Relaxed structures: Nb4CuSi

In Nb4CuSi, one Cu atom in 8 was replaced by Pd or Ag. All runs used one cell of 48 atoms, in which the atoms and the lattice relaxed.

Nb4CuSi (P4/mcc), relaxed in SG4 (VASP):
{"group": "P4/mcc", "cell": {"a": 6.162, "c": 5.001}, "sites": [["Cu", "2a", 0, 0, 0.25], ["Nb", "8m", 0.1585, 0.3423, 0.5], ["Si", "2c", 0.5, 0.5, 0.25]]}

Nb4CuSi (P4/mcc), relaxed in r2SCAN+rVV10 (our DFT code):
{"group": "P4/mcc", "cell": {"a": 6.203, "c": 5.003}, "sites": [["Cu", "2a", 0, 0, 0.25], ["Nb", "8m", 0.1588, 0.3415, 0.5], ["Si", "2c", 0.5, 0.5, 0.25]]}

Pd substituting for Cu in Nb4CuSi (P4/mcc), 1 in 8, relaxed in r2SCAN (our DFT code):
{"group": "I422", "cell": {"a": 12.468, "c": 10.031}, "sites": [["Cu", "2b", 0, 0, 0.5], ["Cu", "4c", 0, 0.5, 0], ["Cu", "4d", 0, 0.5, 0.25], ["Cu", "4e", 0, 0, 0.2516], ["Nb", "16k", 0.0796, 0.33, 0.1246], ["Nb", "16k", 0.0798, 0.1706, 0.3755], ["Nb", "16k", 0.0799, 0.3291, 0.6255], ["Nb", "16k", 0.0805, 0.1736, 0.8731], ["Pd", "2a", 0, 0, 0], ["Si", "8g", 0.2498, 0.2498, 0.5], ["Si", "8j", 0.2492, 0.2508, 0.25]]}

Pd substituting for Cu in Nb4CuSi (P4/mcc), 1 in 8, relaxed in PBEsol (our DFT code):
{"group": "I422", "cell": {"a": 12.359, "c": 9.996}, "sites": [["Cu", "2b", 0, 0, 0.5], ["Cu", "4c", 0, 0.5, 0], ["Cu", "4d", 0, 0.5, 0.25], ["Cu", "4e", 0, 0, 0.2512], ["Nb", "16k", 0.0792, 0.3296, 0.1248], ["Nb", "16k", 0.0793, 0.3288, 0.6253], ["Nb", "16k", 0.0793, 0.1709, 0.3752], ["Nb", "16k", 0.08, 0.1739, 0.8734], ["Pd", "2a", 0, 0, 0], ["Si", "8g", 0.2497, 0.2497, 0.5], ["Si", "8j", 0.2494, 0.2506, 0.25]]}

Pd substituting for Cu in Nb4CuSi (P4/mcc), 1 in 8, relaxed in SG4 (VASP):
{"group": "I422", "cell": {"a": 12.362, "c": 9.991}, "sites": [["Cu", "2b", 0, 0, 0.5], ["Cu", "4c", 0, 0.5, 0], ["Cu", "4d", 0, 0.5, 0.25], ["Cu", "4e", 0, 0, 0.2512], ["Nb", "16k", 0.0794, 0.3295, 0.1248], ["Nb", "16k", 0.0795, 0.3287, 0.6253], ["Nb", "16k", 0.0795, 0.171, 0.3752], ["Nb", "16k", 0.0802, 0.1738, 0.8735], ["Pd", "2a", 0, 0, 0], ["Si", "8g", 0.2497, 0.2497, 0.5], ["Si", "8j", 0.2494, 0.2506, 0.25]]}

Pd substituting for Cu in Nb4CuSi (P4/mcc), 1 in 8, relaxed in r2SCAN+rVV10 (our DFT code):
{"group": "I422", "cell": {"a": 12.442, "c": 9.998}, "sites": [["Cu", "2a", 0, 0, 0], ["Cu", "4c", 0, 0.5, 0], ["Cu", "4d", 0, 0.5, 0.25], ["Cu", "4e", 0, 0, 0.2484], ["Nb", "16k", 0.0794, 0.33, 0.6246], ["Nb", "16k", 0.0797, 0.1706, 0.8754], ["Nb", "16k", 0.0798, 0.3291, 0.1255], ["Nb", "16k", 0.0804, 0.1736, 0.3731], ["Pd", "2b", 0, 0, 0.5], ["Si", "8g", 0.2498, 0.2498, 0], ["Si", "8j", 0.2492, 0.2508, 0.75]]}

Pd substituting for Cu in Nb4CuSi (P4/mcc), 1 in 8, relaxed in HSE06 (our DFT code):
{"group": "I422", "cell": {"a": 12.443, "c": 9.993}, "sites": [["Cu", "2a", 0, 0, 0], ["Cu", "4c", 0, 0.5, 0], ["Cu", "4d", 0, 0.5, 0.25], ["Cu", "4e", 0, 0, 0.2485], ["Nb", "16k", 0.0797, 0.33, 0.6245], ["Nb", "16k", 0.0803, 0.1708, 0.8757], ["Nb", "16k", 0.0804, 0.3287, 0.1257], ["Nb", "16k", 0.0806, 0.1734, 0.373], ["Pd", "2b", 0, 0, 0.5], ["Si", "8g", 0.25, 0.25, 0], ["Si", "8j", 0.249, 0.251, 0.75]]}

Ag substituting for Cu in Nb4CuSi (P4/mcc), 1 in 8, relaxed in r2SCAN (our DFT code):
{"group": "I422", "cell": {"a": 12.463, "c": 10.069}, "sites": [["Ag", "2b", 0, 0, 0.5], ["Cu", "2a", 0, 0, 0], ["Cu", "4c", 0, 0.5, 0], ["Cu", "4d", 0, 0.5, 0.25], ["Cu", "4e", 0, 0, 0.2469], ["Nb", "16k", 0.0794, 0.3298, 0.6241], ["Nb", "16k", 0.0798, 0.1707, 0.8765], ["Nb", "16k", 0.0804, 0.3291, 0.1259], ["Nb", "16k", 0.0813, 0.1758, 0.3703], ["Si", "8g", 0.2499, 0.2499, 0.5], ["Si", "8j", 0.2485, 0.2515, 0.75]]}

Ag substituting for Cu in Nb4CuSi (P4/mcc), 1 in 8, relaxed in PBEsol (our DFT code):
{"group": "I422", "cell": {"a": 12.353, "c": 10.035}, "sites": [["Ag", "2a", 0, 0, 0], ["Cu", "2b", 0, 0, 0.5], ["Cu", "4c", 0, 0.5, 0], ["Cu", "4d", 0, 0.5, 0.25], ["Cu", "4e", 0, 0, 0.2529], ["Nb", "16k", 0.0791, 0.3294, 0.1243], ["Nb", "16k", 0.0793, 0.1711, 0.3763], ["Nb", "16k", 0.0798, 0.3289, 0.6256], ["Nb", "16k", 0.0806, 0.176, 0.8706], ["Si", "8g", 0.2499, 0.2499, 0], ["Si", "8j", 0.2488, 0.2512, 0.25]]}

Ag substituting for Cu in Nb4CuSi (P4/mcc), 1 in 8, relaxed in SG4 (VASP):
{"group": "I422", "cell": {"a": 12.358, "c": 10.027}, "sites": [["Ag", "2a", 0, 0, 0], ["Cu", "2b", 0, 0, 0.5], ["Cu", "4c", 0, 0.5, 0], ["Cu", "4d", 0, 0.5, 0.25], ["Cu", "4e", 0, 0, 0.2528], ["Nb", "16k", 0.0793, 0.3294, 0.1243], ["Nb", "16k", 0.0795, 0.1711, 0.3762], ["Nb", "16k", 0.0799, 0.3288, 0.6256], ["Nb", "16k", 0.0808, 0.1758, 0.8708], ["Si", "8g", 0.2499, 0.2499, 0], ["Si", "8j", 0.2488, 0.2512, 0.25]]}

Ag substituting for Cu in Nb4CuSi (P4/mcc), 1 in 8, relaxed in r2SCAN+rVV10 (our DFT code):
{"group": "I422", "cell": {"a": 12.435, "c": 10.039}, "sites": [["Ag", "2b", 0, 0, 0.5], ["Cu", "2a", 0, 0, 0], ["Cu", "4c", 0, 0.5, 0], ["Cu", "4d", 0, 0.5, 0.25], ["Cu", "4e", 0, 0, 0.2469], ["Nb", "16k", 0.0793, 0.3298, 0.624], ["Nb", "16k", 0.0797, 0.1707, 0.8764], ["Nb", "16k", 0.0802, 0.3291, 0.1259], ["Nb", "16k", 0.0811, 0.1757, 0.3704], ["Si", "8g", 0.2499, 0.2499, 0.5], ["Si", "8j", 0.2485, 0.2515, 0.75]]}

Ag substituting for Cu in Nb4CuSi (P4/mcc), 1 in 8, relaxed in HSE06 (our DFT code):
{"group": "I422", "cell": {"a": 12.437, "c": 10.035}, "sites": [["Ag", "2b", 0, 0, 0.5], ["Cu", "2a", 0, 0, 0], ["Cu", "4c", 0, 0.5, 0], ["Cu", "4d", 0, 0.5, 0.25], ["Cu", "4e", 0, 0, 0.2471], ["Nb", "16k", 0.0795, 0.3297, 0.6235], ["Nb", "16k", 0.0802, 0.171, 0.877], ["Nb", "16k", 0.0812, 0.3285, 0.1266], ["Nb", "16k", 0.0817, 0.1761, 0.3696], ["Si", "8g", 0.2497, 0.2497, 0.5], ["Si", "8j", 0.2479, 0.2521, 0.75]]}
